Relaxed structures: Mo2PtNi

In Mo2PtNi, every Pt atom was replaced by Al, Ru or Ir. Each began in the structure of Mo2PtNi, and the atoms and the lattice relaxed within its symmetry.

Mo2PtNi (Cmmm), relaxed in PBEsol (our DFT code):
{"group": "Cmmm", "cell": {"a": 5.249, "b": 7.997, "c": 2.657}, "sites": [["Mo", "4e", 0.25, 0.25, 0], ["Ni", "2c", 0, 0.5, 0.5], ["Pt", "2d", 0, 0, 0.5]]}

Mo2PtNi (Cmmm), relaxed in LDA (SIESTA):
{"group": "Cmmm", "cell": {"a": 5.225, "b": 7.93, "c": 2.645}, "sites": [["Mo", "4e", 0.25, 0.25, 0], ["Ni", "2c", 0, 0.5, 0.5], ["Pt", "2d", 0, 0, 0.5]]}

Mo2AlNi (Cmmm), spin-polarized, relaxed in PBEsol (our DFT code):
{"group": "Cmmm", "cell": {"a": 5.062, "b": 8.25, "c": 2.649}, "sites": [["Al", "2d", 0, 0, 0.5], ["Mo", "4e", 0.25, 0.25, 0], ["Ni", "2c", 0, 0.5, 0.5]]}

Mo2AlNi (Cmmm), spin-polarized, relaxed in LDA (SIESTA):
{"group": "Cmmm", "cell": {"a": 5.037, "b": 8.174, "c": 2.636}, "sites": [["Al", "2d", 0, 0, 0.5], ["Mo", "4e", 0.25, 0.25, 0], ["Ni", "2c", 0, 0.5, 0.5]]}

Mo2IrNi (Cmmm), relaxed in PBEsol (our DFT code):
{"group": "Cmmm", "cell": {"a": 5.29, "b": 7.734, "c": 2.69}, "sites": [["Ir", "2d", 0, 0, 0.5], ["Mo", "4e", 0.25, 0.25, 0], ["Ni", "2c", 0, 0.5, 0.5]]}

Mo2IrNi (Cmmm), relaxed in LDA (SIESTA):
{"group": "Cmmm", "cell": {"a": 5.265, "b": 7.673, "c": 2.678}, "sites": [["Ir", "2d", 0, 0, 0.5], ["Mo", "4e", 0.25, 0.25, 0], ["Ni", "2c", 0, 0.5, 0.5]]}
